Crystal record: Hf2Zr2MnFe3 (P4/mmm)

This crystal was modelled from Hf4MnFe3 (P4/mmm) by making a 4 + 4 superlattice of Hf and Zr (001) planes.

Method
Our DFT code relaxed the cell in PBEsol, with our DFT code's soft PAW datasets, plane waves to 420 eV, Gaussian smearing of 0.1 eV. That geometry also served for r2SCAN (Quantum ESPRESSO). A copy was also relaxed with the machine-learned potential MACE-MPA-0.

Computing times, on virtual CPUs of a shared AMD EPYC server
Method | k-points | One run
PBEsol (our DFT code) | 11×11×2 | 2 min on 2 CPUs
r2SCAN (Quantum ESPRESSO) | 11×11×2 | not given
HISS (our DFT code) | 10×10×2 | 2.5 min on 16 CPUs
MACE-MPA-0 | n/a | under 1 s on 1 CPU
PBEsol+DMFT (w2dynamics) | 12×12×2 | not given
One run is the wall time to compute the 16-atom cell from scratch, at fixed geometry with those k-points, plus any analysis of its bands, orbitals and charges, which differs between methods. DMFT's k-points and times are for primitive cells, which can have fewer atoms, and one run covers its bands and all the iterations of its loop.

The formation energy's elemental references include antiferromagnetic fcc Mn. The spins were started parallel, and another order may lie lower.

Structure
The crystal is tetragonal (P4/mmm). Its primitive cell in extended XYZ format, in Å:
16
Lattice="3.1131 0 0 0 3.1131 0 0 0 24.9623" pbc="T T T"
Mn 1.557 1.557 24.922
Mn 1.557 1.557 12.521
Fe 1.557 1.557 6.241
Fe 1.557 1.557 18.722
Fe 1.557 1.557 3.136
Fe 1.557 1.557 15.659
Fe 1.557 1.557 9.345
Fe 1.557 1.557 21.785
Zr 0 0 1.519
Zr 0 0 10.962
Zr 0 0 4.668
Zr 0 0 7.813
Hf 0 0 14.069
Hf 0 0 23.374
Hf 0 0 17.172
Hf 0 0 20.272

Properties
Method | Formation energy (eV/atom) | Spin moment per atom (μB) | Volume per atom (Å³) | Bulk modulus (GPa)
PBEsol | −0.249 | 0.01 | 15.12 | n/a
MACE-MPA-0 | −0.226 | n/a | 15.81 | 139
r2SCAN | n/a | 0.58 | n/a | n/a

It has no band gap in PBEsol, and the states at the Fermi level are mainly Fe d and Mn d. The hybrid HSE06 in our DFT code has no result, as its electronic state failed the program's own checks. Dynamical mean-field theory (PBEsol+DMFT in w2dynamics; U = 6.6 eV and J = 0.82 eV on Fe d; U = 6 eV and J = 0.76 eV on Mn d) describes the paramagnet at 600 K. Such results depend on U and J. The paramagnet is a Fermi liquid. It has a mass enhancement of 1.5 and no large unscreened d moment.

Stability
At 0 K, MACE-MPA-0 finds no imaginary vibration in a supercell of 64 atoms.